Computed properties of SrZnSi3 (I4mm)

SrZnSi3 was derived from SrAuSi3 (I4mm) by replacing Au by Zn.

The geometry is from PBE (VASP, 450 eV cutoff) under symmetry constraints. Values from the machine-learned potential PET-MAD-S 1.6 follow a separate relaxation.

Computing times, on virtual CPUs of a shared server
Method | k-points | One run
PBE (VASP) | 9×9×9 | not given
r2SCAN (GPAW) | 9×9×9 | 2.8 min on 4 CPUs
PET-MAD-S 1.6 | n/a | under 1 s on 1 CPU
One run is the wall time to compute the 5-atom cell from scratch, at fixed geometry with those k-points, plus any analysis of its bands, orbitals and charges, which differs between methods.

The density of states is a broadened average over interpolated bands, and can be 20% or more from the value at the Fermi level itself.

Property | Method and value
Formation energy (eV/atom) | PBE gives −0.164, PET-MAD-S 1.6 gives −0.180
Volume per atom (Å³) | PBE gives 19.64, PET-MAD-S 1.6 gives 19.05
Bulk modulus (GPa) | PBE gives 66, PET-MAD-S 1.6 gives 66
Density of states at E_F (states/eV per atom) | PBE gives 0.31
Shear modulus (GPa) | PBE gives 32, PET-MAD-S 1.6 gives 28
Debye temperature from elasticity (K) | PBE gives 349, PET-MAD-S 1.6 gives 325
Highest phonon at Γ (cm⁻¹) | PBE gives 332, PET-MAD-S 1.6 gives 348

It has no band gap in PBE.

At 0 K, PBE finds no imaginary vibration at the zone centre.

The crystal is tetragonal (I4mm). Its primitive cell in POSCAR format:
SrZnSi3
1.0
-4.495 0 0
0 4.495 0
2.2475 -2.2475 -4.8598
Si Sr Zn
3 1 1
Direct
0.6278 0.6278 0.2556
0.2429 0.7429 0.4857
0.7429 0.2429 0.4857
0.9945 0.9945 0.9891
0.3694 0.3694 0.7388